Relaxed structures: GaAlN2

Hydrostatic pressure was applied to GaAlN2. The atoms and the lattice relaxed at each pressure.

GaAlN2 (P-4m2), relaxed in PBEsol (VASP):
{"group": "P-4m2", "cell": {"a": 3.142, "c": 4.423}, "sites": [["Al", "1c", 0.5, 0.5, 0.5], ["Ga", "1a", 0, 0, 0], ["N", "2g", 0, 0.5, 0.2603]]}

GaAlN2 (P-4m2), at 4 GPa, relaxed in PBEsol (VASP):
{"group": "P-4m2", "cell": {"a": 3.122, "c": 4.393}, "sites": [["Al", "1c", 0.5, 0.5, 0.5], ["Ga", "1a", 0, 0, 0], ["N", "2g", 0, 0.5, 0.2603]]}

GaAlN2 (P-4m2), at 4 GPa, relaxed in LDA (Quantum ESPRESSO):
{"group": "P-4m2", "cell": {"a": 3.1, "c": 4.361}, "sites": [["Al", "1c", 0.5, 0.5, 0.5], ["Ga", "1a", 0, 0, 0], ["N", "2g", 0, 0.5, 0.26]]}

GaAlN2 (P-4m2), at 4 GPa, relaxed in r2SCAN (VASP):
{"group": "P-4m2", "cell": {"a": 3.121, "c": 4.396}, "sites": [["Al", "1c", 0.5, 0.5, 0.5], ["Ga", "1a", 0, 0, 0], ["N", "2g", 0, 0.5, 0.2617]]}

GaAlN2 (P-4m2), at 8 GPa, relaxed in PBEsol (VASP):
{"group": "P-4m2", "cell": {"a": 3.103, "c": 4.365}, "sites": [["Al", "1c", 0.5, 0.5, 0.5], ["Ga", "1a", 0, 0, 0], ["N", "2g", 0, 0.5, 0.2603]]}

GaAlN2 (P-4m2), at 8 GPa, relaxed in LDA (Quantum ESPRESSO):
{"group": "P-4m2", "cell": {"a": 3.082, "c": 4.335}, "sites": [["Al", "1c", 0.5, 0.5, 0.5], ["Ga", "1a", 0, 0, 0], ["N", "2g", 0, 0.5, 0.2601]]}

GaAlN2 (P-4m2), at 8 GPa, relaxed in r2SCAN (VASP):
{"group": "P-4m2", "cell": {"a": 3.103, "c": 4.369}, "sites": [["Al", "1c", 0.5, 0.5, 0.5], ["Ga", "1a", 0, 0, 0], ["N", "2g", 0, 0.5, 0.2618]]}

GaAlN2 (P-4m2), at 12 GPa, relaxed in PBEsol (VASP):
{"group": "P-4m2", "cell": {"a": 3.086, "c": 4.339}, "sites": [["Al", "1c", 0.5, 0.5, 0.5], ["Ga", "1a", 0, 0, 0], ["N", "2g", 0, 0.5, 0.2604]]}

GaAlN2 (P-4m2), at 12 GPa, relaxed in LDA (Quantum ESPRESSO):
{"group": "P-4m2", "cell": {"a": 3.066, "c": 4.31}, "sites": [["Al", "1c", 0.5, 0.5, 0.5], ["Ga", "1a", 0, 0, 0], ["N", "2g", 0, 0.5, 0.2601]]}

GaAlN2 (P-4m2), at 16 GPa, relaxed in PBEsol (VASP):
{"group": "P-4m2", "cell": {"a": 3.07, "c": 4.315}, "sites": [["Al", "1c", 0.5, 0.5, 0.5], ["Ga", "1a", 0, 0, 0], ["N", "2g", 0, 0.5, 0.2604]]}

GaAlN2 (P-4m2), at 16 GPa, relaxed in LDA (Quantum ESPRESSO):
{"group": "P-4m2", "cell": {"a": 3.051, "c": 4.287}, "sites": [["Al", "1c", 0.5, 0.5, 0.5], ["Ga", "1a", 0, 0, 0], ["N", "2g", 0, 0.5, 0.2602]]}

GaAlN2 (P-4m2), at 16 GPa, relaxed in r2SCAN (VASP):
{"group": "P-4m2", "cell": {"a": 3.073, "c": 4.317}, "sites": [["Al", "1c", 0.5, 0.5, 0.5], ["Ga", "1a", 0, 0, 0], ["N", "2g", 0, 0.5, 0.2619]]}
